Relaxed structures: MgRuAs

In MgRuAs, every Mg atom was replaced by Li, Zn or In. Each began in the structure of MgRuAs, and the atoms and the lattice relaxed within its symmetry.

MgRuAs (P-62m), relaxed in optB88-vdW (VASP):
{"group": "P-62m", "cell": {"a": 6.755, "c": 3.633}, "sites": [["As", "1a", 0, 0, 0], ["As", "2d", "1/3", "2/3", 0.5], ["Mg", "3f", 0, 0.5978, 0], ["Ru", "3g", 0, 0.2514, 0.5]]}

MgRuAs (P-62m), relaxed in TM (VASP):
{"group": "P-62m", "cell": {"a": 6.705, "c": 3.552}, "sites": [["As", "1a", 0, 0, 0], ["As", "2d", "1/3", "2/3", 0.5], ["Mg", "3f", 0, 0.5993, 0], ["Ru", "3g", 0, 0.2517, 0.5]]}

MgRuAs (P-62m), relaxed in LDA (SIESTA):
{"group": "P-62m", "cell": {"a": 6.648, "c": 3.594}, "sites": [["As", "1a", 0, 0, 0], ["As", "2d", "1/3", "2/3", 0.5], ["Mg", "3f", 0, 0.5969, 0], ["Ru", "3g", 0, 0.2511, 0.5]]}

LiRuAs (P-62m), relaxed in PBEsol (our DFT code):
{"group": "P-62m", "cell": {"a": 6.526, "c": 3.384}, "sites": [["As", "1a", 0, 0, 0], ["As", "2d", "1/3", "2/3", 0.5], ["Li", "3f", 0, 0.6084, 0], ["Ru", "3g", 0, 0.2679, 0.5]]}

LiRuAs (P-62m), relaxed in optB88-vdW (VASP):
{"group": "P-62m", "cell": {"a": 6.594, "c": 3.485}, "sites": [["As", "1a", 0, 0, 0], ["As", "2d", "1/3", "2/3", 0.5], ["Li", "3f", 0, 0.6064, 0], ["Ru", "3g", 0, 0.2671, 0.5]]}

LiRuAs (P-62m), relaxed in LDA (SIESTA):
{"group": "P-62m", "cell": {"a": 6.533, "c": 3.349}, "sites": [["As", "1a", 0, 0, 0], ["As", "2d", "1/3", "2/3", 0.5], ["Li", "3f", 0, 0.6089, 0], ["Ru", "3g", 0, 0.2689, 0.5]]}

ZnRuAs (P-62m), unstable to distortion according to a learned potential, relaxed in PBEsol (our DFT code):
{"group": "P-62m", "cell": {"a": 6.584, "c": 3.505}, "sites": [["As", "1a", 0, 0, 0], ["As", "2d", "1/3", "2/3", 0.5], ["Ru", "3g", 0, 0.2573, 0.5], ["Zn", "3f", 0, 0.6005, 0]]}

ZnRuAs (P-62m), unstable to distortion according to a learned potential, relaxed in optB88-vdW (VASP):
{"group": "P-62m", "cell": {"a": 6.68, "c": 3.591}, "sites": [["As", "1a", 0, 0, 0], ["As", "2d", "1/3", "2/3", 0.5], ["Ru", "3g", 0, 0.2565, 0.5], ["Zn", "3f", 0, 0.5974, 0]]}

ZnRuAs (P-62m), unstable to distortion according to a learned potential, relaxed in TM (VASP):
{"group": "P-62m", "cell": {"a": 6.599, "c": 3.479}, "sites": [["As", "1a", 0, 0, 0], ["As", "2d", "1/3", "2/3", 0.5], ["Ru", "3g", 0, 0.258, 0.5], ["Zn", "3f", 0, 0.6001, 0]]}

ZnRuAs (P-62m), unstable to distortion according to a learned potential, relaxed in LDA (SIESTA):
{"group": "P-62m", "cell": {"a": 6.584, "c": 3.454}, "sites": [["As", "1a", 0, 0, 0], ["As", "2d", "1/3", "2/3", 0.5], ["Ru", "3g", 0, 0.2589, 0.5], ["Zn", "3f", 0, 0.6041, 0]]}

InRuAs (P-62m), unstable to distortion according to a learned potential, relaxed in PBEsol (our DFT code):
{"group": "P-62m", "cell": {"a": 6.904, "c": 3.742}, "sites": [["As", "1a", 0, 0, 0], ["As", "2d", "1/3", "2/3", 0.5], ["In", "3f", 0, 0.5956, 0], ["Ru", "3g", 0, 0.2409, 0.5]]}

InRuAs (P-62m), unstable to distortion according to a learned potential, relaxed in optB88-vdW (VASP):
{"group": "P-62m", "cell": {"a": 7.04, "c": 3.807}, "sites": [["As", "1a", 0, 0, 0], ["As", "2d", "1/3", "2/3", 0.5], ["In", "3f", 0, 0.5948, 0], ["Ru", "3g", 0, 0.2392, 0.5]]}

InRuAs (P-62m), unstable to distortion according to a learned potential, relaxed in TM (VASP):
{"group": "P-62m", "cell": {"a": 6.898, "c": 3.734}, "sites": [["As", "1a", 0, 0, 0], ["As", "2d", "1/3", "2/3", 0.5], ["In", "3f", 0, 0.5957, 0], ["Ru", "3g", 0, 0.2422, 0.5]]}

InRuAs (P-62m), unstable to distortion according to a learned potential, relaxed in LDA (SIESTA):
{"group": "P-62m", "cell": {"a": 6.888, "c": 3.727}, "sites": [["As", "1a", 0, 0, 0], ["As", "2d", "1/3", "2/3", 0.5], ["In", "3f", 0, 0.5959, 0], ["Ru", "3g", 0, 0.2424, 0.5]]}

InRuAs (P-62m), held on the lattice of MgRuAs, relaxed in r2SCAN (our DFT code):
{"group": "P-62m", "cell": {"a": 6.706, "c": 3.598}, "sites": [["As", "1a", 0, 0, 0], ["As", "2d", "1/3", "2/3", 0.5], ["In", "3f", 0, 0.5952, 0], ["Ru", "3g", 0, 0.2458, 0.5]]}

InRuAs (P-62m), held on the lattice of MgRuAs, relaxed in PBEsol (our DFT code):
{"group": "P-62m", "cell": {"a": 6.671, "c": 3.594}, "sites": [["As", "1a", 0, 0, 0], ["As", "2d", "1/3", "2/3", 0.5], ["In", "3f", 0, 0.5948, 0], ["Ru", "3g", 0, 0.2467, 0.5]]}

InRuAs (P-62m), held on the lattice of MgRuAs, relaxed in optB88-vdW (VASP):
{"group": "P-62m", "cell": {"a": 6.755, "c": 3.632}, "sites": [["As", "1a", 0, 0, 0], ["As", "2d", "1/3", "2/3", 0.5], ["In", "3f", 0, 0.5943, 0], ["Ru", "3g", 0, 0.2462, 0.5]]}

InRuAs (P-62m), held on the lattice of MgRuAs, relaxed in TM (VASP):
{"group": "P-62m", "cell": {"a": 6.705, "c": 3.552}, "sites": [["As", "1a", 0, 0, 0], ["As", "2d", "1/3", "2/3", 0.5], ["In", "3f", 0, 0.5962, 0], ["Ru", "3g", 0, 0.2479, 0.5]]}

InRuAs (P-62m), held on the lattice of MgRuAs, relaxed in LDA (SIESTA):
{"group": "P-62m", "cell": {"a": 6.647, "c": 3.594}, "sites": [["As", "1a", 0, 0, 0], ["As", "2d", "1/3", "2/3", 0.5], ["In", "3f", 0, 0.5947, 0], ["Ru", "3g", 0, 0.2473, 0.5]]}
